Orthorhombic VMnB3 from first principles

The starting structure is that of VCoB3 (Cmcm), with Co replaced by Mn.

VASP relaxed the atoms and the lattice in PBE, with PBE PAW potentials (B, V_pv, Mn_pv), a 520 eV cutoff, Gaussian smearing of 0.1 eV and 9×9×2 k-points along the computed cell's own vectors. The spins are collinear and spin–orbit coupling is left out, so no moment has an orbital part. An atom's moment is the part within a sphere round it, so the atoms' moments needn't add up to the cell's. In a test, such moments on V to Ni lay typically 0.2 to 0.4 μB from measured ordered moments. In a test, a search of spin orders like the one below ended with antiparallel spins for three in four known antiferromagnets, and with parallel ones for seven in eight ferromagnets.

Computing times, on virtual CPUs of a shared Intel Xeon server
Method | k-points | Work | Runs | Total CPU time
PBE (VASP) | 9×9×2 | 1 cell of 20 atoms, relaxed | 7 | 2.2 h
A total includes any relaxation, mostly from another method's geometry, and further runs for band edges, spin states, other properties or references, whose cells and meshes can differ.

The PBE formation energy is against the pure elements, each relaxed by the same method, and has no fitted corrections. In a test on known compounds, such values lay typically 0.05 eV per atom from measured enthalpies, and over 0.18 in one case of ten. It doesn't show whether the crystal is stable against other compounds.

The crystal is orthorhombic (Cmcm). Its 20-atom cell in fractional coordinates:
a, b, c = 2.973, 3.023, 17.895 Å; α, β, γ = 90°, 90°, 90°
B 0.75 0 0.3784
B 0.25 0.5 0.1216
B 0.75 0 0.4757
B 0.25 0.5 0.0243
B 0.25 0 0.3249
B 0.75 0.5 0.1751
B 0.75 0.5 0.8784
B 0.25 0 0.6216
B 0.75 0.5 0.9757
B 0.25 0 0.5243
B 0.25 0.5 0.8249
B 0.75 0 0.6751
V 0.75 0 0.0728
V 0.25 0.5 0.4272
V 0.75 0.5 0.5728
V 0.25 0 0.9272
Mn 0.75 0.5 0.2959
Mn 0.25 0 0.2041
Mn 0.75 0 0.7959
Mn 0.25 0.5 0.7041

Spin moments in μB, in the same order of atoms:
PBE: −0.02 −0.02 0.00 0.00 −0.06 −0.06 0.02 0.02 0.00 0.00 0.06 0.06 −0.06 −0.06 0.06 0.06 1.82 1.82 −1.82 −1.82

Net spin moment of the 20-atom cell: PBE gives 0.00 μB
Formation energy: PBE gives −0.660 eV/atom
Volume: PBE gives 8.04 Å³ per atom

In PBE the state given has antiparallel spins that cancel, and no gap or one of under 0.1 eV. Its spins started with sizes of 4 μB on Mn. The cell was doubled to hold this order. The crystal was first relaxed from a start with parallel spins, and two other patterns of signs were then tried at that geometry. The lower lay 11 meV per atom of Mn below the first state, so it was relaxed in its turn and is the one given. The first had parallel spins, with a net moment of 6.94 μB for this cell. An order that wasn't tried may lie lower. The relaxation kept the symmetry of the atoms and their starting spins. Any distortions of under 0.02 Å were then averaged out.